Relaxed structures: ZrWGe

One point defect at a time was put into ZrWGe: Ge vacancy; He interstitial. The perfect cell has 24 atoms. Its lattice was held, and the atoms relaxed.

ZrWGe (Pnma), relaxed in PBEsol (our DFT code):
{"group": "Pnma", "cell": {"a": 6.993, "b": 3.544, "c": 8.285}, "sites": [["Ge", "4c", 0.2499, 0.25, 0.8584], ["W", "4c", 0.1263, 0.25, 0.5585], ["Zr", "4c", 0.0464, 0.25, 0.1666]]}

ZrWGe (Pnma), relaxed in rev-vdW-DF2 (CP2K):
{"group": "Pnma", "cell": {"a": 7.054, "b": 3.58, "c": 8.357}, "sites": [["Ge", "4c", 0.2477, 0.25, 0.8582], ["W", "4c", 0.1251, 0.25, 0.5578], ["Zr", "4c", 0.048, 0.25, 0.1665]]}

A neutral Ge vacancy in ZrWGe (Pnma), 24-atom cell, relaxed in r2SCAN (our DFT code):
23
Lattice="0 -7.1605 0 7.0285 -3.5802 0 0 3.5802 8.3248" pbc="T T T"
W 4.37 -6.265 0.474
W 4.39 -2.685 0.489
Ge 1.703 -6.265 1.167
Ge 1.775 -2.685 1.218
Zr 6.643 -7.996 1.438
Zr 6.643 -4.535 1.438
Zr 3.25 -4.546 2.75
Zr 3.25 -0.825 2.75
Ge 5.272 -2.685 2.994
W 0.856 -2.685 3.691
W 0.883 0.895 3.698
W 6.156 -7.995 4.603
W 6.156 -4.536 4.603
Ge 1.773 -4.467 5.332
Ge 1.773 -0.903 5.332
Zr 3.878 -2.685 5.522
Zr 3.865 -6.265 5.566
Zr 0.325 -2.685 6.941
Zr 0.338 0.895 6.922
Ge 5.272 -4.476 7.148
Ge 5.272 -0.894 7.148
W 2.614 -4.483 7.845
W 2.614 -0.887 7.845

A neutral Ge vacancy in ZrWGe (Pnma), 24-atom cell, relaxed in PBEsol (our DFT code):
23
Lattice="0 -7.0887 0 6.9932 -3.5443 0 0 3.5443 8.2855" pbc="T T T"
W 4.362 -6.203 0.496
W 4.371 -2.658 0.492
Ge 1.693 -6.203 1.169
Ge 1.763 -2.658 1.204
Zr 6.612 -7.921 1.427
Zr 6.612 -4.484 1.427
Zr 3.228 -4.496 2.742
Zr 3.228 -0.82 2.742
Ge 5.239 -2.658 2.98
W 0.854 -2.658 3.663
W 0.869 0.886 3.677
W 6.115 -7.902 4.58
W 6.115 -4.503 4.58
Ge 1.765 -4.422 5.306
Ge 1.765 -0.894 5.306
Zr 3.843 -6.203 5.542
Zr 3.859 -2.658 5.493
Zr 0.325 -2.658 6.908
Zr 0.34 0.886 6.889
Ge 5.251 -4.427 7.112
Ge 5.251 -0.889 7.112
W 2.607 -4.429 7.804
W 2.607 -0.888 7.804

A neutral Ge vacancy in ZrWGe (Pnma), 24-atom cell, relaxed in rev-vdW-DF2 (CP2K):
23
Lattice="0 -7.161 0 7.0541 -3.5805 0 0 3.5805 8.3572" pbc="T T T"
W 4.389 -6.266 0.506
W 4.401 -2.685 0.487
Ge 1.682 -6.266 1.178
Ge 1.772 -2.685 1.224
Zr 6.653 -7.992 1.448
Zr 6.653 -4.54 1.448
Zr 3.258 -4.557 2.764
Zr 3.258 -0.814 2.764
Ge 5.267 -2.685 3.001
W 0.847 -2.685 3.697
W 0.867 0.895 3.715
W 6.172 -7.981 4.609
W 6.172 -4.551 4.609
Ge 1.794 -4.466 5.352
Ge 1.794 -0.904 5.352
Zr 3.902 -2.685 5.54
Zr 3.893 -6.266 5.577
Zr 0.338 -2.685 6.97
Zr 0.358 0.895 6.954
Ge 5.31 -4.47 7.172
Ge 5.31 -0.901 7.172
W 2.636 -4.476 7.877
W 2.636 -0.895 7.877

A neutral He interstitial in ZrWGe (Pnma), 24-atom cell, relaxed in r2SCAN (our DFT code):
25
Lattice="0 -7.1605 0 7.0285 -3.5802 0 0 3.5802 8.3248" pbc="T T T"
W 4.402 -6.333 0.528
W 4.402 -2.76 0.528
Ge 1.78 -6.279 1.217
Ge 1.78 -2.814 1.217
Zr 6.566 -4.547 1.322
Zr 6.684 -8.127 1.445
He 1.025 -0.967 2.381
Zr 3.188 -4.547 2.865
Zr 3.317 -0.967 2.863
Ge 5.282 -6.312 3.038
Ge 5.282 -2.782 3.038
W 0.861 -2.855 3.795
W 0.861 0.922 3.795
W 6.131 -8.127 4.696
W 6.152 -4.547 4.702
Ge 1.755 -0.967 5.344
Ge 1.772 -4.547 5.464
Zr 3.825 -6.336 5.605
Zr 3.825 -2.758 5.605
Zr 0.315 -2.745 6.982
Zr 0.315 0.812 6.982
Ge 5.249 -4.547 7.195
Ge 5.244 -0.967 7.167
W 2.605 -4.547 7.933
W 2.61 -0.967 7.867

A neutral He interstitial in ZrWGe (Pnma), 24-atom cell, relaxed in PBEsol (our DFT code):
25
Lattice="0 -7.0887 0 6.9932 -3.5443 0 0 3.5443 8.2855" pbc="T T T"
W 4.376 -6.271 0.53
W 4.376 -2.731 0.53
Ge 1.769 -6.223 1.222
Ge 1.769 -2.78 1.222
Zr 6.537 -4.501 1.302
Zr 6.654 -8.046 1.435
He 0.984 -0.957 2.378
Zr 3.176 -4.501 2.851
Zr 3.307 -0.957 2.854
Ge 5.26 -6.246 3.018
Ge 5.26 -2.757 3.018
W 0.864 -2.816 3.769
W 0.864 0.902 3.769
W 6.102 -8.046 4.676
W 6.12 -4.501 4.69
Ge 1.752 -0.957 5.329
Ge 1.763 -4.501 5.436
Zr 3.807 -6.271 5.575
Zr 3.807 -2.732 5.575
Zr 0.311 -2.719 6.95
Zr 0.311 0.805 6.95
Ge 5.215 -0.957 7.128
Ge 5.224 -4.501 7.159
W 2.596 -0.957 7.828
W 2.592 -4.501 7.889
